Ag2HgSnS2Se2 (P1)

This crystal was derived from Cu2HgSnS2Se2 (Fmm2) by rearranging the Cu and Hg atoms into a pattern of space group P1, then replacing Cu by Ag.

How was it computed?
VASP relaxed the cell in r2SCAN, with PBE PAW potentials (S, Se, Ag, Sn_d, Hg), a 500 eV cutoff, Gaussian smearing of 0.02 eV. That geometry also served for the hybrid HSE06 (VASP). A copy was also relaxed with PBEsol (VASP).

Computing times, on virtual CPUs of a shared Intel Xeon server
Method | k-points | One run
r2SCAN (VASP) | 4×4×3 | 5.2 min on 16 CPUs
PBEsol (VASP) | 4×4×3 | 2.4 min on 8 CPUs
LC-ωPBE (VASP) | 2×2×2 | 4.3 min on 16 CPUs
HSE06 (VASP) | 2×2×2 | 3.6 min on 16 CPUs
One run is the wall time to compute the 16-atom cell from scratch, at fixed geometry with those k-points, plus any analysis of its bands, orbitals and charges, which differs between methods.

Spin-orbit coupling is left out of the properties listed below, though the crystal holds Hg. The formation energy's elemental references include the S8 molecule.

Where are the atoms?
The crystal is triclinic (P1). Its primitive cell in POSCAR format:
Ag2HgSnS2Se2
1.0
-0.0305 -4.2572 -5.9497
-0.0253 -4.2494 5.9441
-8.3441 -0.0554 -0.0034
S Ag Hg Se Sn
4 4 2 4 2
Direct
0.1162 0.8787 0.7322
0.6148 0.3824 0.2471
0.1187 0.8825 0.2612
0.6141 0.3963 0.7751
0.2626 0.2404 0.7328
0.7534 0.7451 0.2545
0.752 0.7577 0.7399
0.7072 0.2693 0.5188
0.2436 0.2673 0.2532
0.2465 0.7666 0.9929
0.1003 0.3915 0.5067
0.6294 0.8949 0.0007
0.611 0.8888 0.4953
0.0982 0.374 0.9866
0.2483 0.7611 0.4985
0.7239 0.2634 0.0045

What is known of its stability?
At 0 K, the machine-learned potential PET-OMAD-S finds no imaginary vibration at the zone centre.

What does the calculation predict?
Property | r2SCAN | HSE06 | PBEsol
Band gap (eV) | 0.00 | 0.50 | 0.00
Formation energy (eV/atom) | −0.290 | n/a | −0.214
Volume per atom (Å³) | 26.38 | n/a | 25.59

It has no band gap in r2SCAN. GAM in the program VASP disagrees on the volume per atom, giving 29.08 Å³.